AgNiMo2O8 (C2/c)

The starting structure is that of LiCrW2O8 (C2/c), with Cr replaced by Ni, W replaced by Mo, and Li replaced by Ag.

VASP relaxed the atoms and the lattice in PBE+U, with PBE PAW potentials (O, Ni_pv, Mo_pv, Ag), a 520 eV cutoff, Gaussian smearing of 0.05 eV, U = 6.2 eV on Ni d, U = 4.38 eV on Mo d and 3×3×5 k-points along the computed cell's own vectors. r2SCAN was run once at that geometry, with no U, from the same starting spins. The spins are collinear and spin–orbit coupling is left out, so no moment has an orbital part. An atom's moment is the part within a sphere round it, so the atoms' moments needn't add up to the cell's. In a test, such moments on V to Ni lay typically 0.2 to 0.4 μB from measured ordered moments. In a test, a search of spin orders like the one below ended with antiparallel spins for three in four known antiferromagnets, and with parallel ones for seven in eight ferromagnets.

Computing times, on virtual CPUs of a shared Intel Xeon server
Method | k-points | Work | Runs | Total CPU time
PBE+U (VASP) | 3×3×5 | 1 cell of 24 atoms, relaxed | 10 | 5 h
r2SCAN (VASP) | 3×3×5 | 1 cell of 24 atoms, fixed geometry | 1 | 82 min
A total includes any relaxation, mostly from another method's geometry, and further runs for band edges, spin states, other properties or references, whose cells and meshes can differ.

The PBE+U formation energy is against the pure elements, each relaxed by the same method but with no U on Ni or Mo. It includes the fitted corrections of Wang et al. (2021) that the Materials Project uses: −0.687 eV for each O, −2.541 eV for each Ni and −3.202 eV for each Mo. In a test on known compounds, such values lay typically 0.05 eV per atom from measured enthalpies, and over 0.18 in one case of ten. It doesn't show whether the crystal is stable against other compounds.

Net spin moment of the 24-atom cell: PBE+U gives 0.00 μB, r2SCAN gives 0.01 μB
Formation energy: PBE+U gives −1.616 eV/atom
Volume: PBE+U gives 11.78 Å³ per atom

In PBE+U the state given has antiparallel spins that cancel, and a gap at the computed k-points. Its spins started with sizes of 3 μB on Ni. The crystal was first relaxed from a start with parallel spins, and one other pattern of signs was then tried at that geometry. That lay 45 meV per atom of Ni below the first state, so it was relaxed in its turn and is the one given. The first had parallel spins, with a net moment of 4.85 μB for this cell. An order that wasn't tried may lie lower. The relaxation kept the symmetry of the atoms and their starting spins. Any distortions of under 0.02 Å were then averaged out.

The crystal is monoclinic (C2/c). Its 24-atom cell in extended XYZ format, in Å:
24
Lattice="4.7753 -5.7912 0.1152 4.7753 5.7912 0.1152 0.0414 0 5.1122" pbc="T T T"
O 3.457 -0.671 2.313
O 6.115 -0.671 0.473
O 6.135 0.671 3.029
O 3.477 0.671 4.869
O 3.71 -2.08 4.74
O 5.903 -2.08 3.159
O 5.882 2.08 0.603
O 3.689 2.08 2.184
O 8.162 -0.54 2.404
O 1.409 -0.54 0.383
O 1.43 0.54 2.939
O 8.183 0.54 4.96
O 3.5 3.551 4.43
O 6.113 3.551 3.469
O 6.092 -3.551 0.913
O 3.479 -3.551 1.874
Ni 4.786 -1.951 1.393
Ni 4.806 1.951 3.949
Mo 2.483 -1.031 3.913
Mo 7.13 -1.031 3.985
Mo 7.109 1.031 1.429
Mo 2.462 1.031 1.357
Ag 4.806 -3.862 3.949
Ag 4.786 3.862 1.393

Spin moments in μB, in the same order of atoms:
PBE+U: 0.00 0.00 0.00 0.00 −0.04 −0.04 0.04 0.04 0.08 0.08 −0.08 −0.08 −0.01 −0.01 0.01 0.01 1.79 −1.79 0.00 0.00 0.00 0.00 −0.34 0.34
r2SCAN: −0.01 −0.01 0.01 0.01 0.03 0.03 −0.03 −0.03 −0.09 −0.09 0.09 0.09 0.03 0.03 −0.03 −0.03 −1.66 1.66 0.00 0.00 0.00 0.00 0.39 −0.39